Crystal record: La2SiGe (Pmn21)

La2SiGe was derived from Ce2SiGe (Pmn21; itself made from LaSi by substitution) by replacing Ce by La.

Method
LDA: plane-wave DFT (VASP), gave the structure
SevenNet-l3i5: machine-learned potential, relaxed for itself

Computing times, on virtual CPUs of a shared server
Method | k-points | One run
LDA (VASP) | 10×5×7 | 2 min on 8 CPUs
SevenNet-l3i5 | n/a | under 1 s on 1 CPU
One run is the wall time to compute the 8-atom cell from scratch, at fixed geometry with those k-points, plus any analysis of its bands, orbitals and charges, which differs between methods.

The density of states is a broadened average over interpolated bands, and can be 20% or more from the value at the Fermi level itself.

Structure
The crystal is orthorhombic (Pmn21). Its primitive cell in extended XYZ format, in Å:
8
Lattice="3.9859 0 0 0 8.3378 0 0 0 5.964" pbc="T T T"
Si 1.993 2.373 0.745
Si 0 5.964 3.727
Ge 0 1.794 5.226
Ge 1.993 6.543 2.244
La 0 0.591 2.301
La 1.993 3.595 3.657
La 1.993 7.747 5.283
La 0 4.743 0.675

Properties
Property | LDA | SevenNet-l3i5
Formation energy (eV/atom) | −0.805 | −0.788
Volume per atom (Å³) | 24.78 | 26.52
Bulk modulus (GPa) | n/a | 63
Density of states at E_F (states/eV per atom) | 0.87 | n/a

It has no band gap in LDA, and the states at the Fermi level are mainly La d. LDA in the program GPAW has no result, as it didn't converge within the allowed steps.

Stability
At 0 K, SevenNet-l3i5 finds no imaginary vibration in a supercell of 32 atoms.